Computed properties of PdCuInBi (P3m1)

PdCuInBi was modelled from AuCuSnBi (P3m1; itself made from SnCu by substitution) by replacing Au by Pd, then replacing Sn by In.

How was it computed?
Structure relaxed by r2SCAN in the program VASP. Relaxed separately: PBEsol (VASP) and the machine-learned potential PET-MAD-S 1.6.

Computing times, on virtual CPUs of a shared Intel Xeon server
Method | k-points | One run
r2SCAN (VASP) | 11×11×7 | not given
r2SCAN (GPAW) | 11×11×7 | 4.7 min on 6 CPUs
PBEsol (VASP) | 11×11×7 | not given
r2SCAN+rVV10 (VASP) | 11×11×7 | not given
PET-MAD-S 1.6 | n/a | under 1 s on 1 CPU
One run is the wall time to compute the 4-atom cell from scratch, at fixed geometry with those k-points, plus any analysis of its bands, orbitals and charges, which differs between methods.

The density of states is a broadened average over interpolated bands, and can be 20% or more from the value at the Fermi level itself.

Where are the atoms?
Trigonal, P3m1 (No. 156), with a = 4.196 Å, c = 5.395 Å
Cu 1a (0, 0, 0.997)
In 1c (2/3, 1/3, 0.752)
Pd 1a (0, 0, 0.510)
Bi 1b (1/3, 2/3, 0.241)

What does the calculation predict?
Method | Formation energy (eV/atom) | Volume per atom (Å³) | Bulk modulus (GPa) | Density of states within 0.4 eV of E_F (states/eV per atom)
r2SCAN | −0.174 | 20.57 | n/a | 0.37
PBEsol | −0.167 | 20.10 | n/a | 0.38
PET-MAD-S 1.6 | −0.170 | 20.45 | 84 | n/a

It has no band gap in r2SCAN.

What is known of its stability?
At 0 K, PET-MAD-S 1.6 finds no imaginary vibration in a supercell of 32 atoms.